Relaxed structures: TaWMoN3

In TaWMoN3, one N atom in 12 (next to 3 Mo and 3 W) was replaced by C or Cl. All runs used one cell of 24 atoms, in which the atoms and the lattice relaxed.

C substituting for N (next to 3 Mo and 3 W) in TaWMoN3 (P3m1), 1 in 12, relaxed in PBEsol (VASP):
{"group": "P3m1", "cell": {"a": 5.769, "c": 8.538}, "sites": [["C", "1a", 0, 0, 0.6667], ["Mo", "1c", "2/3", "1/3", 0.5016], ["Mo", "3d", 0.1653, 0.3306, 0.5023], ["N", "1a", 0, 0, 0.3339], ["N", "1a", 0, 0, 0.9966], ["N", "3d", 0.0024, 0.5012, 0.6702], ["N", "3d", 0.5007, 0.0014, 0.3336], ["N", "3d", 0.5009, 0.0018, 0.9965], ["Ta", "1c", "2/3", "1/3", 0.1677], ["Ta", "3d", 0.1667, 0.3334, 0.1677], ["W", "1c", "2/3", "1/3", 0.8305], ["W", "3d", 0.1657, 0.3315, 0.8307]]}

Cl substituting for N (next to 3 Mo and 3 W) in TaWMoN3 (P3m1), 1 in 12, relaxed in PBEsol (VASP):
{"group": "P3m1", "cell": {"a": 5.825, "c": 8.784}, "sites": [["Cl", "1a", 0, 0, 0.6551], ["Mo", "1c", "2/3", "1/3", 0.4854], ["Mo", "3d", 0.1916, 0.3831, 0.4907], ["N", "1a", 0, 0, 0.32], ["N", "1a", 0, 0, 0.9953], ["N", "3d", 0.5005, 0.0009, 0.6886], ["N", "3d", 0.5008, 0.0016, 0.0031], ["N", "3d", 0.5031, 0.0062, 0.3233], ["Ta", "1c", "2/3", "1/3", 0.1642], ["Ta", "3d", 0.165, 0.3299, 0.1666], ["W", "1c", "2/3", "1/3", 0.8377], ["W", "3d", 0.1753, 0.3505, 0.8418]]}
